Relaxed structures: AlN

Films of AlN with (0001) faces were cut to different thicknesses. Each has the bulk's composition, and bare surfaces. The in-plane lattice was held at the bulk's, and all atoms relaxed.

The (0001) surface of AlN (P63/mmc), 6.3 Å film, relaxed in PBE (VASP):
6
Lattice="3.3122 0 0 -1.6561 2.8685 0 0 0 17.1999" pbc="T T F"
N 0 1.912 6.47
Al 1.656 0.956 6.561
N 1.656 0.956 8.6
Al 0 1.912 8.6
Al 1.656 0.956 10.639
N 0 1.912 10.73

The (0001) surface of AlN (P63/mmc), 8.4 Å film, relaxed in PBE (VASP):
8
Lattice="3.3122 0 0 -1.6561 2.8685 0 0 0 19.2998" pbc="T T F"
N 0 1.912 6.472
Al 1.656 0.956 6.566
N 1.656 0.956 8.611
Al 0 1.912 8.591
Al 1.656 0.956 10.709
N 0 1.912 10.689
Al 0 1.912 12.734
N 1.656 0.956 12.828

The (0001) surface of AlN (P63/mmc), 10.5 Å film, relaxed in PBE (VASP):
10
Lattice="3.3122 0 0 -1.6561 2.8685 0 0 0 21.3998" pbc="T T F"
N 0 1.912 6.474
Al 1.656 0.956 6.567
N 1.656 0.956 8.612
Al 0 1.912 8.595
Al 1.656 0.956 10.7
N 0 1.912 10.7
N 1.656 0.956 12.787
Al 0 1.912 12.805
Al 1.656 0.956 14.832
N 0 1.912 14.925

The (0001) surface of AlN (P63/mmc), 12.6 Å film, relaxed in PBE (VASP):
12
Lattice="3.3122 0 0 -1.6561 2.8685 0 0 0 23.4997" pbc="T T F"
N 0 1.912 6.477
Al 1.656 0.956 6.57
N 1.656 0.956 8.615
Al 0 1.912 8.597
Al 1.656 0.956 10.704
N 0 1.912 10.701
N 1.656 0.956 12.798
Al 0 1.912 12.796
Al 1.656 0.956 14.902
N 0 1.912 14.884
Al 0 1.912 16.93
N 1.656 0.956 17.023
